Relaxed structures: Pb2Sn2S3Se

In Pb2Sn2S3Se, a fraction x of the S atoms was replaced by Te. Every composition used one cell of 8 atoms with 3 of these sites, and the atoms and the lattice relaxed.

Pb2Sn2S3Se (Cm), relaxed in r2SCAN:
{"group": "Cm", "cell": {"a": 13.938, "b": 4.192, "c": 7.466, "beta": 100.98}, "sites": [["Pb", "2a", 0.0044, 0, 0.0094], ["Pb", "2a", 0.4974, 0, 0.5123], ["S", "2a", 0.1284, 0, 0.3629], ["S", "2a", 0.1321, 0.5, 0.8558], ["S", "2a", 0.3718, 0.5, 0.6056], ["Se", "2a", 0.3735, 0, 0.111], ["Sn", "2a", 0.245, 0, 0.763], ["Sn", "2a", 0.2474, 0.5, 0.2799]]}

Pb2Sn2S3Se (Cm), relaxed in HSE06:
{"group": "Cm", "cell": {"a": 13.938, "b": 4.19, "c": 7.45, "beta": 100.91}, "sites": [["Pb", "2a", 0.0044, 0, 0.0099], ["Pb", "2a", 0.4973, 0, 0.5126], ["S", "2a", 0.1282, 0, 0.3629], ["S", "2a", 0.1321, 0.5, 0.8565], ["S", "2a", 0.3719, 0.5, 0.6056], ["Se", "2a", 0.3737, 0, 0.1114], ["Sn", "2a", 0.2449, 0, 0.7621], ["Sn", "2a", 0.2475, 0.5, 0.279]]}

Pb2Sn2TeS2Se (Cm), relaxed in r2SCAN:
{"group": "Cm", "cell": {"a": 14.489, "b": 4.3, "c": 7.438, "beta": 99.29}, "sites": [["Pb", "2a", 0.4786, 0, 0.496], ["Pb", "2a", 0.4876, 0.5, 0.9864], ["S", "2a", 0.3738, 0.5, 0.6313], ["S", "2a", 0.3851, 0, 0.1299], ["Se", "2a", 0.1376, 0.5, 0.8834], ["Sn", "2a", 0.251, 0, 0.7583], ["Sn", "2a", 0.2524, 0.5, 0.2332], ["Te", "2a", 0.1339, 0, 0.3814]]}

Pb2Sn2TeS2Se (Cm), relaxed in PBEsol:
{"group": "Cm", "cell": {"a": 14.091, "b": 4.25, "c": 7.341, "beta": 99.87}, "sites": [["Pb", "2a", 0.4877, 0, 0.5061], ["Pb", "2a", 0.4945, 0.5, 0.9867], ["S", "2a", 0.363, 0.5, 0.6209], ["S", "2a", 0.3772, 0, 0.1268], ["Se", "2a", 0.1298, 0.5, 0.8776], ["Sn", "2a", 0.2563, 0, 0.7615], ["Sn", "2a", 0.263, 0.5, 0.2442], ["Te", "2a", 0.1285, 0, 0.376]]}

Pb2Sn2TeS2Se (Cm), relaxed in HSE06:
{"group": "Cm", "cell": {"a": 14.468, "b": 4.293, "c": 7.428, "beta": 99.34}, "sites": [["Pb", "2a", 0.4787, 0, 0.4957], ["Pb", "2a", 0.4878, 0.5, 0.9869], ["S", "2a", 0.3739, 0.5, 0.6307], ["S", "2a", 0.3849, 0, 0.1295], ["Se", "2a", 0.1373, 0.5, 0.8831], ["Sn", "2a", 0.2512, 0, 0.7589], ["Sn", "2a", 0.2526, 0.5, 0.2341], ["Te", "2a", 0.1337, 0, 0.3811]]}

Pb2Sn2Te2SSe (Cm), relaxed in PBEsol:
{"group": "Cm", "cell": {"a": 14.501, "b": 4.341, "c": 7.451, "beta": 99.38}, "sites": [["Pb", "2a", 0.0092, 0, 0.9749], ["Pb", "2a", 0.4902, 0, 0.5296], ["S", "2a", 0.3587, 0.5, 0.6129], ["Se", "2a", 0.1394, 0.5, 0.8766], ["Sn", "2a", 0.2542, 0.5, 0.265], ["Sn", "2a", 0.2543, 0, 0.7449], ["Te", "2a", 0.1158, 0, 0.372], ["Te", "2a", 0.3782, 0, 0.1241]]}

Pb2Sn2Te2SSe (Cm), relaxed in HSE06:
{"group": "Cm", "cell": {"a": 14.585, "b": 4.395, "c": 7.782, "beta": 100.22}, "sites": [["Pb", "2a", 0.0104, 0.5, 0.4726], ["Pb", "2a", 0.4935, 0.5, 0.006], ["S", "2a", 0.1346, 0, 0.4], ["Se", "2a", 0.365, 0, 0.1469], ["Sn", "2a", 0.2406, 0, 0.7097], ["Sn", "2a", 0.254, 0.5, 0.2423], ["Te", "2a", 0.1228, 0.5, 0.8883], ["Te", "2a", 0.3791, 0.5, 0.6342]]}

Pb2Sn2Te3Se (Cm), relaxed in r2SCAN:
{"group": "Cm", "cell": {"a": 15.005, "b": 4.494, "c": 7.789, "beta": 100.18}, "sites": [["Pb", "2a", 0.005, 0.5, 0.5101], ["Pb", "2a", 0.0111, 0, 0.9883], ["Se", "2a", 0.1254, 0.5, 0.8812], ["Sn", "2a", 0.247, 0, 0.7539], ["Sn", "2a", 0.2512, 0.5, 0.2353], ["Te", "2a", 0.125, 0, 0.3783], ["Te", "2a", 0.3613, 0.5, 0.6247], ["Te", "2a", 0.3739, 0, 0.1284]]}

Pb2Sn2Te3Se (Cm), relaxed in PBEsol:
{"group": "Cm", "cell": {"a": 14.749, "b": 4.44, "c": 7.674, "beta": 99.92}, "sites": [["Pb", "2a", 0.0008, 0.5, 0.5124], ["Pb", "2a", 0.0066, 0, 0.9894], ["Se", "2a", 0.1307, 0.5, 0.878], ["Sn", "2a", 0.2427, 0, 0.7595], ["Sn", "2a", 0.2477, 0.5, 0.2366], ["Te", "2a", 0.1288, 0, 0.3761], ["Te", "2a", 0.364, 0.5, 0.6219], ["Te", "2a", 0.3786, 0, 0.1262]]}

Pb2Sn2Te3Se (Cm), relaxed in HSE06:
{"group": "Cm", "cell": {"a": 15.071, "b": 4.481, "c": 7.762, "beta": 99.98}, "sites": [["Pb", "2a", 0.0077, 0.5, 0.5138], ["Pb", "2a", 0.0129, 0, 0.9903], ["Se", "2a", 0.1224, 0.5, 0.8761], ["Sn", "2a", 0.2483, 0, 0.7563], ["Sn", "2a", 0.2539, 0.5, 0.2407], ["Te", "2a", 0.1234, 0, 0.3757], ["Te", "2a", 0.3594, 0.5, 0.6218], ["Te", "2a", 0.372, 0, 0.1254]]}
